Relaxed structures: PdSb

Films of PdSb with (11-20) faces were cut to different thicknesses. Each has the bulk's composition, and bare surfaces. The in-plane lattice was held at the bulk's, and all atoms relaxed.

The (11-20) surface of PdSb (P63/mmc), 4.1 Å film, relaxed in PBEsol (VASP):
8
Lattice="5.5734 0 0 0 7.0795 0 0 0 15.0432" pbc="T T F"
Sb 4.18 1.77 6.206
Sb 1.393 5.31 6.206
Pd 0 0 7.522
Pd 2.787 0 7.522
Pd 0 3.54 7.521
Pd 2.787 3.54 7.521
Sb 1.393 1.77 8.837
Sb 4.18 5.31 8.837

The (11-20) surface of PdSb (P63/mmc), 6.1 Å film, relaxed in PBEsol (VASP):
12
Lattice="5.5734 0 0 0 7.0795 0 0 0 17.0863" pbc="T T F"
Sb 4.18 1.238 6.521
Sb 1.393 5.842 6.521
Pd 0 3.54 6.752
Pd 2.787 3.54 6.752
Pd 0 0 8.543
Pd 2.787 0 8.543
Sb 1.393 2.262 8.543
Sb 4.18 4.818 8.543
Pd 0 3.54 10.335
Pd 2.787 3.54 10.335
Sb 4.18 1.238 10.565
Sb 1.393 5.842 10.565

The (11-20) surface of PdSb (P63/mmc), 8.2 Å film, relaxed in PBEsol (VASP):
16
Lattice="5.5734 0 0 0 7.0795 0 0 0 19.1295" pbc="T T F"
Sb 4.18 1.255 6.494
Sb 1.393 5.824 6.494
Pd 0 3.54 6.735
Pd 2.787 3.54 6.735
Pd 0 0 8.483
Pd 2.787 0 8.483
Sb 1.393 2.328 8.578
Sb 4.18 4.752 8.578
Sb 4.18 1.212 10.551
Pd 0 3.54 10.646
Pd 2.787 3.54 10.646
Sb 1.393 5.868 10.551
Pd 0 0 12.395
Pd 2.787 0 12.395
Sb 1.393 2.284 12.636
Sb 4.18 4.795 12.636
